Monoclinic MnZn2Bi2O8 from first principles

The starting structure is that of Mg2MnP2O8 (P21/c), with P replaced by Bi, and Mg replaced by Zn.

VASP relaxed the atoms and the lattice in PBE+U, with PBE PAW potentials (O, Mn_pv, Zn, Bi), a 520 eV cutoff, Gaussian smearing of 0.05 eV, U = 3.9 eV on Mn d and 4×3×3 k-points along the computed cell's own vectors. r2SCAN was run once at that geometry, with no U, from the same starting spins. The spins are collinear and spin–orbit coupling is left out, so no moment has an orbital part. An atom's moment is the part within a sphere round it, so the atoms' moments needn't add up to the cell's. In a test, such moments on V to Ni lay typically 0.2 to 0.4 μB from measured ordered moments. In a test, a search of spin orders like the one below ended with antiparallel spins for three in four known antiferromagnets, and with parallel ones for seven in eight ferromagnets.

Computing times, on virtual CPUs of a shared Intel Xeon server
Method | k-points | Work | Runs | Total CPU time
PBE+U (VASP) | 4×3×3 | 1 cell of 26 atoms, relaxed | 6 | 4.1 h
r2SCAN (VASP) | 4×3×3 | 1 cell of 26 atoms, fixed geometry | 1 | 2.6 h
A total includes any relaxation, mostly from another method's geometry, and further runs for band edges, spin states, other properties or references, whose cells and meshes can differ.

A machine-learned potential finds that the relaxed structure, once disturbed, distorts and gains about 38 meV per atom or more. The atoms moved far, or the cell changed much in shape, as it relaxed. So its bonds may not be those of the starting structure. In a metal, r2SCAN tends to overstate moments. The PBE+U formation energy is against the pure elements, each relaxed by the same method but with no U on Mn. It includes the fitted corrections of Wang et al. (2021) that the Materials Project uses: −0.687 eV for each O and −1.668 eV for each Mn. In a test on known compounds, such values lay typically 0.05 eV per atom from measured enthalpies, and over 0.18 in one case of ten. It doesn't show whether the crystal is stable against other compounds.

The crystal is monoclinic (P21/c). Its 26-atom cell in fractional coordinates:
a, b, c = 6.16, 8.15, 8.448 Å; α, β, γ = 90°, 118°, 90°
O 0.7385 0.6532 0.0019
O 0.7385 0.8468 0.5019
O 0.2616 0.3468 0.9981
O 0.2616 0.1532 0.4981
O 0.199 0.6958 0.0631
O 0.199 0.8042 0.5631
O 0.801 0.3042 0.9369
O 0.801 0.1958 0.4369
O 0.8637 0.9406 0.2539
O 0.8637 0.5594 0.7539
O 0.1363 0.0594 0.7461
O 0.1363 0.4406 0.2461
O 0.7301 0.5266 0.3624
O 0.7301 0.9734 0.8624
O 0.2699 0.4734 0.6376
O 0.2699 0.0266 0.1376
Mn 0 0.5 0
Mn 0 0 0.5
Zn 0.0046 0.6318 0.6042
Zn 0.0046 0.8682 0.1042
Zn 0.9954 0.3682 0.3958
Zn 0.9954 0.1318 0.8958
Bi 0.5935 0.7407 0.2049
Bi 0.5935 0.7593 0.7049
Bi 0.4065 0.2593 0.7951
Bi 0.4065 0.2407 0.2951

Spin moments in μB, in the same order of atoms:
PBE+U: −0.09 −0.09 −0.09 −0.09 −0.08 −0.08 −0.08 −0.08 −0.06 −0.06 −0.06 −0.06 −0.04 −0.04 −0.04 −0.04 3.25 3.25 0.00 0.00 0.00 0.00 −0.01 −0.01 −0.01 −0.01
r2SCAN: −0.16 −0.16 −0.16 −0.16 −0.21 −0.21 −0.21 −0.21 −0.21 −0.21 −0.21 −0.21 −0.14 −0.14 −0.14 −0.14 2.85 2.85 −0.01 −0.01 −0.01 −0.01 −0.07 −0.07 −0.07 −0.07

Property | Method and value
Net spin moment of the 26-atom cell | PBE+U gives 5.42 μB, r2SCAN gives 2.29 μB
Formation energy | PBE+U gives −1.502 eV/atom
Volume | PBE+U gives 14.40 Å³ per atom

In PBE+U the state given has parallel spins, and no gap or one of under 0.1 eV. Its spins started with sizes of 5 μB on Mn. The crystal was first relaxed from a start with parallel spins, and one other pattern of signs was then tried at that geometry. The first state is the one given. The other had antiparallel spins that cancel, and lay within 1 meV per atom of Mn of it, above or below. So small a difference leaves the true order open. The relaxation kept the symmetry of the atoms and their starting spins. Any distortions of under 0.02 Å were then averaged out. r2SCAN reached another spin state than PBE+U did.